Relaxed structures: ZrN

Films of ZrN with (110) faces were cut to different thicknesses. Each has the bulk's composition, and bare surfaces. The in-plane lattice was held at the bulk's, and all atoms relaxed.

The (110) surface of ZrN (Fm-3m), 4.8 Å film, relaxed in PBEsol (VASP):
6
Lattice="3.2206 0 0 0 4.5547 0 0 0 16.2133" pbc="T T F"
N 1.61 0 6.565
Zr 1.61 2.277 6.621
Zr 0 0 8.107
N 0 2.277 8.107
N 1.61 0 9.648
Zr 1.61 2.277 9.592

The (110) surface of ZrN (Fm-3m), 8.0 Å film, relaxed in PBEsol (VASP):
10
Lattice="3.2206 0 0 0 4.5547 0 0 0 19.4265" pbc="T T F"
N 1.61 0 6.579
Zr 1.61 2.277 6.645
Zr 0 0 8.013
N 0 2.277 8.064
N 1.61 0 9.713
Zr 1.61 2.277 9.713
Zr 0 0 11.414
N 0 2.277 11.362
N 1.61 0 12.848
Zr 1.61 2.277 12.782

The (110) surface of ZrN (Fm-3m), 9.6 Å film, relaxed in PBEsol (VASP):
12
Lattice="3.2206 0 0 0 4.5547 0 0 0 21.0332" pbc="T T F"
N 1.61 0 6.569
Zr 1.61 2.277 6.635
Zr 0 0 8.023
N 0 2.277 8.073
N 1.61 0 9.723
Zr 1.61 2.277 9.681
N 0 2.277 11.31
Zr 0 0 11.352
N 1.61 0 12.96
Zr 1.61 2.277 13.01
Zr 0 0 14.398
N 0 2.277 14.464
